VIr4Si5 (P3m1)

This crystal was derived from VPt4Si5 (P3m1; itself made from Pt2Si3 by substitution) by replacing Pt by Ir.

Method
The geometry is from r2SCAN (our DFT code, 500 eV cutoff) under symmetry constraints. Single-point runs followed with the hybrid HSE12s+SOC (our DFT code). Values from the hybrid HSE06 (our DFT code) follow a separate relaxation.

Computing times, on virtual CPUs of a shared AMD EPYC server
Method | k-points | One run
r2SCAN (our DFT code) | 10×10×3 | 80 s on 1 CPU
r2SCAN (VASP) | 10×10×3 | not given
r2SCAN (our DFT code, second run) | 10×10×3 | 3.9 min on 1 CPU
mBEEF (VASP) | 10×10×3 | not given
HSE12s+SOC (our DFT code) | 10×10×3 | 5.6 min on 16 CPUs
HSE06 (our DFT code) | 10×10×3 | 77 s on 8 CPUs
PBEsol+DMFT (w2dynamics) | 10×10×4 | not given
One run is the wall time to compute the 10-atom cell from scratch, at fixed geometry with those k-points, plus any analysis of its bands, orbitals and charges, which differs between methods. DMFT's k-points and times are for primitive cells, which can have fewer atoms, and one run covers its bands and all the iterations of its loop.

HSE06 tends to make a metal's bands too wide and its moments too large, so a GGA is often nearer to measurement. HSE12s+SOC tends to make a metal's bands too wide and its moments too large, so a GGA is often nearer to measurement. HSE12s is a refit of the screened hybrid HSE06, with more exact exchange of half the range. The density of states is a broadened average over interpolated bands, and can be 20% or more from the value at the Fermi level itself.

Properties
Formation energy (eV/atom): r2SCAN gives −0.548, HSE06 gives −0.620
Volume per atom (Å³): r2SCAN gives 15.46, HSE06 gives 15.32
Density of states at E_F (states/eV per atom): r2SCAN gives 0.40, HSE06 gives 0.29, HSE12s+SOC gives 0.30

It has no band gap in r2SCAN. It has none in HSE12s+SOC or HSE06 either. Dynamical mean-field theory (PBEsol+DMFT in w2dynamics; U = 4.9 eV and J = 0.64 eV on V d) describes the paramagnet at 600 K. Such results depend on U and J. The paramagnet is a Fermi liquid. It has a mass enhancement of 1.1 and no large unscreened d moment.

Stability
At 0 K, the machine-learned potential MACE-MPA-0 finds it unstable, with imaginary vibration in a supercell of 40 atoms (down to 72i cm⁻¹).

Structure
The crystal is trigonal (P3m1). Its primitive cell in JSON:
{"lattice_angstrom": [[-1.9145, 3.316, 0.0], [-1.9145, -3.316, 0.0], [0.0, 0.0, 12.1742]], "species": ["Si", "Si", "Si", "Si", "Si", "V", "Ir", "Ir", "Ir", "Ir"], "fractional": [[0.6667, 0.3333, 0.0594], [0.6667, 0.3333, 0.4392], [0.3333, 0.6667, 0.9395], [0.0, 0.0, 0.2536], [0.0, 0.0, 0.7319], [0.3333, 0.6667, 0.5691], [0.3333, 0.6667, 0.3635], [0.6667, 0.3333, 0.8631], [0.6667, 0.3333, 0.6414], [0.3333, 0.6667, 0.1393]]}